Relaxed structures: CoPdP

In CoPdP, every Co atom was replaced by Cu or Ru. Each began in the structure of CoPdP, and the atoms and the lattice relaxed within its symmetry.

CuPdP (P4/nmm), relaxed in PBEsol:
{"group": "P4/nmm", "origin": 2, "cell": {"a": 3.619, "c": 6.081}, "sites": [["Cu", "2a", 0.25, 0.75, 0], ["P", "2c", 0.25, 0.25, 0.2633], ["Pd", "2c", 0.25, 0.25, 0.6508]]}

CuPdP (P4/nmm), relaxed in r2SCAN+rVV10:
{"group": "P4/nmm", "origin": 2, "cell": {"a": 3.64, "c": 6.09}, "sites": [["Cu", "2a", 0.25, 0.75, 0], ["P", "2c", 0.25, 0.25, 0.2614], ["Pd", "2c", 0.25, 0.25, 0.6506]]}

RuPdP (P4/nmm), unstable to distortion according to a learned potential, relaxed in PBEsol:
{"group": "P4/nmm", "origin": 2, "cell": {"a": 3.864, "c": 5.747}, "sites": [["P", "2c", 0.25, 0.25, 0.2176], ["Pd", "2c", 0.25, 0.25, 0.6067], ["Ru", "2a", 0.25, 0.75, 0]]}

RuPdP (P4/nmm), unstable to distortion according to a learned potential, relaxed in r2SCAN+rVV10:
{"group": "P4/nmm", "origin": 2, "cell": {"a": 3.902, "c": 5.741}, "sites": [["P", "2c", 0.25, 0.25, 0.2109], ["Pd", "2c", 0.25, 0.25, 0.5998], ["Ru", "2a", 0.25, 0.75, 0]]}

RuPdP (P4/nmm), held on the lattice of CoPdP, relaxed in r2SCAN:
{"group": "P4/nmm", "origin": 2, "cell": {"a": 3.583, "c": 5.801}, "sites": [["P", "2c", 0.25, 0.25, 0.2371], ["Pd", "2c", 0.25, 0.25, 0.614], ["Ru", "2a", 0.25, 0.75, 0]]}

RuPdP (P4/nmm), held on the lattice of CoPdP, relaxed in PBEsol:
{"group": "P4/nmm", "origin": 2, "cell": {"a": 3.552, "c": 5.783}, "sites": [["P", "2c", 0.25, 0.25, 0.2406], ["Pd", "2c", 0.25, 0.25, 0.6172], ["Ru", "2a", 0.25, 0.75, 0]]}

RuPdP (P4/nmm), held on the lattice of CoPdP, relaxed in r2SCAN+rVV10:
{"group": "P4/nmm", "origin": 2, "cell": {"a": 3.569, "c": 5.789}, "sites": [["P", "2c", 0.25, 0.25, 0.2382], ["Pd", "2c", 0.25, 0.25, 0.6149], ["Ru", "2a", 0.25, 0.75, 0]]}
